Relaxed structures: Rb2OsO4

In Rb2OsO4, a fraction x of the Rb atoms was replaced by Cs. Every composition used one cell of 7 atoms with 2 of these sites, and the atoms and the lattice relaxed.

Rb2OsO4 (I-42m), relaxed in PBEsol (VASP):
{"group": "I-42m", "cell": {"a": 6.48, "c": 8.186}, "sites": [["O", "8i", 0.1866, 0.1866, 0.0641], ["Os", "2a", 0, 0, 0], ["Rb", "4d", 0, 0.5, 0.25]]}

Rb2OsO4 (I-42m), relaxed in r2SCAN (VASP):
{"group": "I-42m", "cell": {"a": 6.545, "c": 8.104}, "sites": [["O", "8i", 0.1846, 0.1846, 0.0642], ["Os", "2a", 0, 0, 0], ["Rb", "4d", 0, 0.5, 0.25]]}

Rb2OsO4 (I-42m), relaxed in OFR2 (VASP):
{"group": "I-42m", "cell": {"a": 6.471, "c": 8.036}, "sites": [["O", "8i", 0.188, 0.188, 0.0625], ["Os", "2a", 0, 0, 0], ["Rb", "4d", 0, 0.5, 0.25]]}

Rb2OsO4 (I-42m), relaxed in PBEsol0 (VASP):
{"group": "I-42m", "cell": {"a": 6.506, "c": 8.128}, "sites": [["O", "8i", 0.1826, 0.1826, 0.0688], ["Os", "2a", 0, 0, 0], ["Rb", "4d", 0, 0.5, 0.25]]}

Rb2OsO4 (I-42m), relaxed in LDA (SIESTA):
{"group": "I-42m", "cell": {"a": 6.346, "c": 7.776}, "sites": [["O", "8i", 0.191, 0.191, 0.0604], ["Os", "2a", 0, 0, 0], ["Rb", "4d", 0, 0.5, 0.25]]}

CsRbOsO4 (I-4), relaxed in HSE06 (VASP):
{"group": "I-4", "cell": {"a": 6.75, "c": 8.542}, "sites": [["Cs", "2c", 0, 0.5, 0.25], ["O", "8g", 0.1616, 0.8107, 0.9317], ["Os", "2a", 0, 0, 0], ["Rb", "2d", 0, 0.5, 0.75]]}

CsRbOsO4 (I-4), relaxed in OFR2 (VASP):
{"group": "I-4", "cell": {"a": 6.621, "c": 8.248}, "sites": [["Cs", "2c", 0, 0.5, 0.25], ["O", "8g", 0.1713, 0.8051, 0.938], ["Os", "2a", 0, 0, 0], ["Rb", "2d", 0, 0.5, 0.75]]}

CsRbOsO4 (I-4), relaxed in PBEsol0 (VASP):
{"group": "I-4", "cell": {"a": 6.658, "c": 8.326}, "sites": [["Cs", "2c", 0, 0.5, 0.25], ["O", "8g", 0.1649, 0.8093, 0.9321], ["Os", "2a", 0, 0, 0], ["Rb", "2d", 0, 0.5, 0.75]]}

CsRbOsO4 (I-4), relaxed in LDA (SIESTA):
{"group": "I-4", "cell": {"a": 6.501, "c": 7.954}, "sites": [["Cs", "2c", 0, 0.5, 0.25], ["O", "8g", 0.1746, 0.8029, 0.9399], ["Os", "2a", 0, 0, 0], ["Rb", "2d", 0, 0.5, 0.75]]}

Cs2OsO4 (I-42m), relaxed in PBEsol (VASP):
{"group": "I-42m", "cell": {"a": 6.76, "c": 8.538}, "sites": [["Cs", "4d", 0, 0.5, 0.25], ["O", "8i", 0.1789, 0.1789, 0.0618], ["Os", "2a", 0, 0, 0]]}

Cs2OsO4 (I-42m), relaxed in r2SCAN (VASP):
{"group": "I-42m", "cell": {"a": 6.852, "c": 8.547}, "sites": [["Cs", "4d", 0, 0.5, 0.25], ["O", "8i", 0.1761, 0.1761, 0.0618], ["Os", "2a", 0, 0, 0]]}

Cs2OsO4 (I-42m), relaxed in PBEsol0 (VASP):
{"group": "I-42m", "cell": {"a": 6.791, "c": 8.488}, "sites": [["Cs", "4d", 0, 0.5, 0.25], ["O", "8i", 0.1748, 0.1748, 0.0664], ["Os", "2a", 0, 0, 0]]}

Cs2OsO4 (I-42m), relaxed in LDA (SIESTA):
{"group": "I-42m", "cell": {"a": 6.624, "c": 8.099}, "sites": [["Cs", "4d", 0, 0.5, 0.25], ["O", "8i", 0.1831, 0.1831, 0.0581], ["Os", "2a", 0, 0, 0]]}
